Relaxed structures: LaRhIn5

In LaRhIn5, every La atom was replaced by Sm, Gd or Dy. Each began in the structure of LaRhIn5, and the atoms and the lattice relaxed within its symmetry.

LaRhIn5 (P4/mmm), relaxed in PBEsol (VASP):
{"group": "P4/mmm", "cell": {"a": 4.663, "c": 7.556}, "sites": [["In", "1c", 0.5, 0.5, 0], ["In", "4i", 0, 0.5, 0.3064], ["La", "1a", 0, 0, 0], ["Rh", "1b", 0, 0, 0.5]]}

SmRhIn5 (P4/mmm), spin-polarized, relaxed in PBEsol (VASP):
{"group": "P4/mmm", "cell": {"a": 4.618, "c": 7.466}, "sites": [["In", "1c", 0.5, 0.5, 0], ["In", "4i", 0, 0.5, 0.3021], ["Rh", "1b", 0, 0, 0.5], ["Sm", "1a", 0, 0, 0]]}

GdRhIn5 (P4/mmm), spin-polarized, relaxed in PBEsol (VASP):
{"group": "P4/mmm", "cell": {"a": 4.6, "c": 7.408}, "sites": [["Gd", "1a", 0, 0, 0], ["In", "1c", 0.5, 0.5, 0], ["In", "4i", 0, 0.5, 0.301], ["Rh", "1b", 0, 0, 0.5]]}

DyRhIn5 (P4/mmm), spin-polarized, relaxed in PBEsol (VASP):
{"group": "P4/mmm", "cell": {"a": 4.584, "c": 7.408}, "sites": [["Dy", "1a", 0, 0, 0], ["In", "1c", 0.5, 0.5, 0], ["In", "4i", 0, 0.5, 0.3001], ["Rh", "1b", 0, 0, 0.5]]}
